Trigonal PdAuIn2 from first principles

The starting structure is a calculated one, made by putting other elements into a structure from the Materials Project or the Crystallography Open Database and relaxing it with the learned potential PET-OMat.

How was it computed?
r2SCAN: meta-GGA DFT (our DFT code), gave the structure
HSE06: hybrid DFT (our DFT code), relaxed for itself

Computing times, on virtual CPUs of a shared AMD EPYC server
Method | k-points | One run
r2SCAN (our DFT code) | 10×10×6 | 31 s on 1 CPU
OFR2 (VASP) | 10×10×6 | not given
rSCAN (VASP) | 10×10×6 | not given
HSE06 (our DFT code) | 8×8×5 | 55 s on 2 CPUs
One run is the wall time to compute the 4-atom cell from scratch, at fixed geometry with those k-points, plus any analysis of its bands, orbitals and charges, which differs between methods.

The plasma energy is the unscreened one, from the bands' slopes on the Fermi surface, which was sampled on a fine grid of its own, and not on the k-mesh. It is not the plasmon's energy, which is shifted by transitions between bands. Among metals that have been measured, Drude fits to optical data mostly come within 10% of such values for simple and noble metals. They are up to about 40% lower for transition metals and their compounds, and lower still for strongly correlated ones. The mean over directions is a root mean square. Spin-orbit coupling can matter with Au: in tests on metals with 5d elements, it lowered the plasma energy by 5% typically and 17% at most. The resistivity is only the part that phonons cause in a perfect, ordered crystal, by the Boltzmann equation with harmonic phonons and no thermal expansion. In tests, half of 74 compounds measured 1.1 to 2 times r2SCAN's value, or 1.2 to 2.1 times PBEsol's, in part from their defects. A quarter measured more, carbides often several times as much, and a few about a third less than was computed. Spin-orbit coupling is left out, and can matter with Au: in tests with Ta, W, Re, Ir and Pt, leaving it out put the resistivity 4 to 36% low. The mean over directions is the inverse of the mean conductivity, and is near a polycrystal's value. HSE06 tends to make a metal's bands too wide and its moments too large, so a GGA is often nearer to measurement.

What does the calculation predict?
Formation energy (eV/atom): r2SCAN gives −0.412, HSE06 gives −0.433
Volume per atom (Å³): r2SCAN gives 21.24, HSE06 gives 21.36
Resistivity from phonons at 300 K (mean over directions), in μΩ cm: r2SCAN gives 8.88
Drude plasma energy (mean over directions), in eV: r2SCAN gives 7.51

It has no band gap in r2SCAN. It has none in HSE06 either.

What is known of its stability?
At 0 K, r2SCAN finds no imaginary vibration in a supercell of 128 atoms.

Where are the atoms?
The crystal is trigonal, P-3m1 (No. 164), with a = 4.228 Å, c = 5.489 Å. Its sites are Pd 1a (0, 0, 0); In 2d (1/3, 2/3, 0.234); Au 1b (0, 0, 1/2).